Relaxed structures: CGeSi3

In CGeSi3, a fraction x of the C atoms was replaced by Pb. Every composition used one cell of 10 atoms with 2 of these sites, and the atoms and the lattice relaxed.

CGeSi3 (Imm2), relaxed in PBEsol (GPAW):
{"group": "Imm2", "cell": {"a": 3.514, "b": 17.773, "c": 5.094}, "sites": [["C", "4d", 0, 0.0904, 0.4994], ["Ge", "4d", 0, 0.3002, 0.5078], ["Si", "2a", 0, 0, 0.7081], ["Si", "2b", 0, 0.5, 0.4983], ["Si", "4d", 0, 0.1791, 0.7088], ["Si", "4d", 0, 0.403, 0.8058]]}

CGeSi3 (Imm2), relaxed in SOGGA (VASP):
{"group": "Imm2", "cell": {"a": 3.489, "b": 17.682, "c": 5.073}, "sites": [["C", "4d", 0, 0.0904, 0.4985], ["Ge", "4d", 0, 0.3001, 0.5087], ["Si", "2a", 0, 0, 0.7065], ["Si", "2b", 0, 0.5, 0.4984], ["Si", "4d", 0, 0.179, 0.7087], ["Si", "4d", 0, 0.4028, 0.8066]]}

PbCGe2Si6 (Cm), relaxed in PBEsol (GPAW):
{"group": "Cm", "cell": {"a": 20.1, "b": 3.757, "c": 5.35, "beta": 105.34}, "sites": [["C", "2a", 0.1031, 0.5, 0.1146], ["Ge", "2a", 0.1839, 0, 0.6867], ["Ge", "2a", 0.2885, 0.5, 0.2846], ["Pb", "2a", 0.4102, 0, 0.9219], ["Si", "2a", 0.0144, 0, 0.5239], ["Si", "2a", 0.0292, 0.5, 0.279], ["Si", "2a", 0.0981, 0, 0.9328], ["Si", "2a", 0.1814, 0.5, 0.4124], ["Si", "2a", 0.2894, 0, 0.0182], ["Si", "2a", 0.402, 0.5, 0.576]]}

PbCGe2Si6 (Cm), relaxed in SOGGA (VASP):
{"group": "Cm", "cell": {"a": 20.019, "b": 3.728, "c": 5.319, "beta": 105.32}, "sites": [["C", "2a", 0.1035, 0.5, 0.1136], ["Ge", "2a", 0.1832, 0, 0.6863], ["Ge", "2a", 0.2881, 0.5, 0.2848], ["Pb", "2a", 0.4104, 0, 0.9239], ["Si", "2a", 0.0146, 0, 0.5253], ["Si", "2a", 0.03, 0.5, 0.2798], ["Si", "2a", 0.0982, 0, 0.9345], ["Si", "2a", 0.1815, 0.5, 0.4127], ["Si", "2a", 0.2888, 0, 0.017], ["Si", "2a", 0.4017, 0.5, 0.5722]]}

PbGeSi3 (Imm2), relaxed in SOGGA (VASP):
{"group": "Imm2", "cell": {"a": 4.034, "b": 20.214, "c": 5.773}, "sites": [["Ge", "4d", 0, 0.1996, 0.5013], ["Pb", "4d", 0, 0.3962, 0.5012], ["Si", "2a", 0, 0, 0.4972], ["Si", "2b", 0, 0.5, 0.7772], ["Si", "4d", 0, 0.0979, 0.7156], ["Si", "4d", 0, 0.2904, 0.7696]]}
